Relaxed structures: ScAgZn2

In ScAgZn2, every Zn atom was replaced by Li, Cd or In. Each began in the structure of ScAgZn2, and the atoms and the lattice relaxed within its symmetry.

ScAgZn2 (Fm-3m), relaxed in PBEsol (VASP):
{"group": "Fm-3m", "cell": {"a": 6.352}, "sites": [["Ag", "4b", 0, 0, 0.5], ["Sc", "4a", 0, 0, 0], ["Zn", "8c", 0.25, 0.25, 0.25]]}

ScAgZn2 (Fm-3m), relaxed in WC (Quantum ESPRESSO):
{"group": "Fm-3m", "cell": {"a": 6.354}, "sites": [["Ag", "4b", 0, 0, 0.5], ["Sc", "4a", 0, 0, 0], ["Zn", "8c", 0.25, 0.25, 0.25]]}

ScAgZn2 (Fm-3m), relaxed in MS0 (VASP):
{"group": "Fm-3m", "cell": {"a": 6.389}, "sites": [["Ag", "4b", 0, 0, 0.5], ["Sc", "4a", 0, 0, 0], ["Zn", "8c", 0.25, 0.25, 0.25]]}

ScAgZn2 (Fm-3m), relaxed in LDA (SIESTA):
{"group": "Fm-3m", "cell": {"a": 6.239}, "sites": [["Ag", "4b", 0, 0, 0.5], ["Sc", "4a", 0, 0, 0], ["Zn", "8c", 0.25, 0.25, 0.25]]}

ScAgLi2 (Fm-3m), unstable to distortion according to a learned potential, relaxed in WC (Quantum ESPRESSO):
{"group": "Fm-3m", "cell": {"a": 6.462}, "sites": [["Ag", "4b", 0, 0, 0.5], ["Li", "8c", 0.25, 0.25, 0.25], ["Sc", "4a", 0, 0, 0]]}

ScAgLi2 (Fm-3m), unstable to distortion according to a learned potential, relaxed in r2SCAN (VASP):
{"group": "Fm-3m", "cell": {"a": 6.514}, "sites": [["Ag", "4b", 0, 0, 0.5], ["Li", "8c", 0.25, 0.25, 0.25], ["Sc", "4a", 0, 0, 0]]}

ScAgLi2 (Fm-3m), unstable to distortion according to a learned potential, relaxed in MS0 (VASP):
{"group": "Fm-3m", "cell": {"a": 6.479}, "sites": [["Ag", "4b", 0, 0, 0.5], ["Li", "8c", 0.25, 0.25, 0.25], ["Sc", "4a", 0, 0, 0]]}

ScAgLi2 (Fm-3m), unstable to distortion according to a learned potential, relaxed in LDA (SIESTA):
{"group": "Fm-3m", "cell": {"a": 6.321}, "sites": [["Ag", "4b", 0, 0, 0.5], ["Li", "8c", 0.25, 0.25, 0.25], ["Sc", "4a", 0, 0, 0]]}

ScAgCd2 (Fm-3m), unstable to distortion according to a learned potential, relaxed in PBEsol (VASP):
{"group": "Fm-3m", "cell": {"a": 6.739}, "sites": [["Ag", "4b", 0, 0, 0.5], ["Cd", "8c", 0.25, 0.25, 0.25], ["Sc", "4a", 0, 0, 0]]}

ScAgCd2 (Fm-3m), unstable to distortion according to a learned potential, relaxed in WC (Quantum ESPRESSO):
{"group": "Fm-3m", "cell": {"a": 6.732}, "sites": [["Ag", "4b", 0, 0, 0.5], ["Cd", "8c", 0.25, 0.25, 0.25], ["Sc", "4a", 0, 0, 0]]}

ScAgCd2 (Fm-3m), unstable to distortion according to a learned potential, relaxed in MS0 (VASP):
{"group": "Fm-3m", "cell": {"a": 6.783}, "sites": [["Ag", "4b", 0, 0, 0.5], ["Cd", "8c", 0.25, 0.25, 0.25], ["Sc", "4a", 0, 0, 0]]}

ScAgCd2 (Fm-3m), unstable to distortion according to a learned potential, relaxed in LDA (SIESTA):
{"group": "Fm-3m", "cell": {"a": 6.602}, "sites": [["Ag", "4b", 0, 0, 0.5], ["Cd", "8c", 0.25, 0.25, 0.25], ["Sc", "4a", 0, 0, 0]]}

ScAgIn2 (Fm-3m), relaxed in PBEsol (VASP):
{"group": "Fm-3m", "cell": {"a": 6.896}, "sites": [["Ag", "4b", 0, 0, 0.5], ["In", "8c", 0.25, 0.25, 0.25], ["Sc", "4a", 0, 0, 0]]}

ScAgIn2 (Fm-3m), relaxed in WC (Quantum ESPRESSO):
{"group": "Fm-3m", "cell": {"a": 6.906}, "sites": [["Ag", "4b", 0, 0, 0.5], ["In", "8c", 0.25, 0.25, 0.25], ["Sc", "4a", 0, 0, 0]]}

ScAgIn2 (Fm-3m), relaxed in MS0 (VASP):
{"group": "Fm-3m", "cell": {"a": 6.941}, "sites": [["Ag", "4b", 0, 0, 0.5], ["In", "8c", 0.25, 0.25, 0.25], ["Sc", "4a", 0, 0, 0]]}

ScAgLi2 (Fm-3m), held on the lattice of ScAgZn2, relaxed in PBEsol (VASP):
{"group": "Fm-3m", "cell": {"a": 6.352}, "sites": [["Ag", "4b", 0, 0, 0.5], ["Li", "8c", 0.25, 0.25, 0.25], ["Sc", "4a", 0, 0, 0]]}

ScAgLi2 (Fm-3m), held on the lattice of ScAgZn2, relaxed in WC (Quantum ESPRESSO):
{"group": "Fm-3m", "cell": {"a": 6.354}, "sites": [["Ag", "4b", 0, 0, 0.5], ["Li", "8c", 0.25, 0.25, 0.25], ["Sc", "4a", 0, 0, 0]]}

ScAgLi2 (Fm-3m), held on the lattice of ScAgZn2, relaxed in r2SCAN (VASP):
{"group": "Fm-3m", "cell": {"a": 6.409}, "sites": [["Ag", "4b", 0, 0, 0.5], ["Li", "8c", 0.25, 0.25, 0.25], ["Sc", "4a", 0, 0, 0]]}

ScAgLi2 (Fm-3m), held on the lattice of ScAgZn2, relaxed in MS0 (VASP):
{"group": "Fm-3m", "cell": {"a": 6.389}, "sites": [["Ag", "4b", 0, 0, 0.5], ["Li", "8c", 0.25, 0.25, 0.25], ["Sc", "4a", 0, 0, 0]]}

ScAgLi2 (Fm-3m), held on the lattice of ScAgZn2, relaxed in LDA (SIESTA):
{"group": "Fm-3m", "cell": {"a": 6.237}, "sites": [["Ag", "4b", 0, 0, 0.5], ["Li", "8c", 0.25, 0.25, 0.25], ["Sc", "4a", 0, 0, 0]]}
